Relaxed structures: AgCrS2

Biaxial strain was applied to AgCrS2 in the (001) plane. Positive strain is tensile. The atoms and the rest of the lattice relaxed, so that the only stress is the imposed one.

AgCrS2 (C2/m), spin-polarized, relaxed in PBEsol (VASP):
{"group": "C2/m", "cell": {"a": 14.763, "b": 3.434, "c": 5.743, "beta": 98.32}, "sites": [["Ag", "4i", 0.25, 0, 0.7496], ["Cr", "2a", 0, 0, 0], ["Cr", "2d", 0, 0.5, 0.5], ["S", "4i", 0.0896, 0.5, 0.1944], ["S", "4i", 0.0896, 0, 0.6944]]}

AgCrS2 (C2/m), -2.4% biaxial strain in the (001) plane, spin-polarized, relaxed in PBEsol (VASP):
{"group": "C2/m", "cell": {"a": 14.423, "b": 3.351, "c": 5.831, "beta": 93.33}, "sites": [["Ag", "4i", 0.25, 0.5, 0.2511], ["Cr", "2a", 0, 0, 0], ["Cr", "2d", 0, 0.5, 0.5], ["S", "4i", 0.0902, 0, 0.6787], ["S", "4i", 0.0902, 0.5, 0.1788]]}

AgCrS2 (C2/m), -1.2% biaxial strain in the (001) plane, spin-polarized, relaxed in PBEsol (VASP):
{"group": "C2/m", "cell": {"a": 14.587, "b": 3.393, "c": 5.79, "beta": 96.06}, "sites": [["Ag", "4i", 0.25, 0.5, 0.2512], ["Cr", "2a", 0, 0, 0], ["Cr", "2d", 0, 0.5, 0.5], ["S", "4i", 0.0898, 0.5, 0.1875], ["S", "4i", 0.0898, 0, 0.6875]]}

AgCrS2 (C2/m), +1.2% biaxial strain in the (001) plane, spin-polarized, relaxed in PBEsol (VASP):
{"group": "C2/m", "cell": {"a": 14.939, "b": 3.475, "c": 5.695, "beta": 100.19}, "sites": [["Ag", "4i", 0.25, 0, 0.75], ["Cr", "2a", 0, 0, 0], ["Cr", "2d", 0, 0.5, 0.5], ["S", "4i", 0.0896, 0, 0.6997], ["S", "4i", 0.0896, 0.5, 0.1997]]}

AgCrS2 (C2/m), +2.4% biaxial strain in the (001) plane, spin-polarized, relaxed in PBEsol (VASP):
{"group": "C2/m", "cell": {"a": 5.647, "b": 3.516, "c": 7.509, "beta": 99.78}, "sites": [["Ag", "2d", 0, 0.5, 0.5], ["Cr", "2a", 0, 0, 0], ["S", "4i", 0.1146, 0.5, 0.8206]]}

AgCrS2 (C2/m), +2.4% biaxial strain in the (001) plane, other dimensions held, spin-polarized, relaxed in PBEsol (VASP):
{"group": "C2/m", "cell": {"a": 15.115, "b": 3.516, "c": 5.746, "beta": 98.5}, "sites": [["Ag", "4i", 0.25, 0, 0.7497], ["Cr", "2a", 0, 0, 0], ["Cr", "2d", 0, 0.5, 0.5], ["S", "4i", 0.089, 0.5, 0.193], ["S", "4i", 0.089, 0, 0.693]]}
